LaYGaSn (Amm2)

LaYGaSn was modelled from LaYGaAl (Amm2) by replacing Al by Sn.

Method
The geometry is from r2SCAN (our DFT code, 500 eV cutoff) under symmetry constraints. Values from the hybrid HSE06 (our DFT code) follow a separate relaxation.

Computing times, on virtual CPUs of a shared AMD EPYC server
Method | k-points | One run
r2SCAN (our DFT code) | 9×9×9 | 63 s on 1 CPU
SCAN (VASP) | 9×9×9 | not given
TM (VASP) | 9×9×9 | not given
HSE06 (our DFT code) | 7×7×7 | 54 s on 4 CPUs
One run is the wall time to compute the 4-atom cell from scratch, at fixed geometry with those k-points, plus any analysis of its bands, orbitals and charges, which differs between methods.

The plasma energy is the unscreened one, from the bands' slopes on the Fermi surface, which was sampled on a fine grid of its own, and not on the k-mesh. It is not the plasmon's energy, which is shifted by transitions between bands. Among metals that have been measured, Drude fits to optical data mostly come within 10% of such values for simple and noble metals. They are up to about 40% lower for transition metals and their compounds, and lower still for strongly correlated ones. The mean over directions is a root mean square. The resistivity is only the part that phonons cause in a perfect, ordered crystal, by the Boltzmann equation with harmonic phonons and no thermal expansion. In tests, half of 74 compounds measured 1.1 to 2 times r2SCAN's value, or 1.2 to 2.1 times PBEsol's, in part from their defects. A quarter measured more, carbides often several times as much, and a few about a third less than was computed. The mean over directions is the inverse of the mean conductivity, and is near a polycrystal's value. HSE06 tends to make a metal's bands too wide and its moments too large, so a GGA is often nearer to measurement.

Structure
data_LaYGaSn
_symmetry_space_group_name_H-M 'Amm2'
_symmetry_Int_Tables_number 38
_cell_length_a 4.239
_cell_length_b 4.609
_cell_length_c 11.51
_cell_angle_alpha 90
_cell_angle_beta 90
_cell_angle_gamma 90
loop_
_atom_site_label
_atom_site_fract_x
_atom_site_fract_y
_atom_site_fract_z
Sn1 0 0 0.2786
Ga1 0.5 0 0.4376
Y1 0.5 0 0.7197
La1 0 0 0.9955

Properties
Property | Method and value
Formation energy (eV/atom) | r2SCAN gives −0.815, HSE06 gives −0.836
Volume per atom (Å³) | r2SCAN gives 28.11, HSE06 gives 28.06
Resistivity from phonons at 300 K (mean over directions), in μΩ cm | r2SCAN gives 68.4
Drude plasma energy (mean over directions), in eV | r2SCAN gives 2.91

It has no band gap in r2SCAN, and the states at the Fermi level are mainly Y d and La d. It has none in HSE06 either. GAM in the program VASP has no result, as it relaxes the parent to another structure.

Stability
At 0 K, r2SCAN finds no imaginary vibration in a supercell of 108 atoms.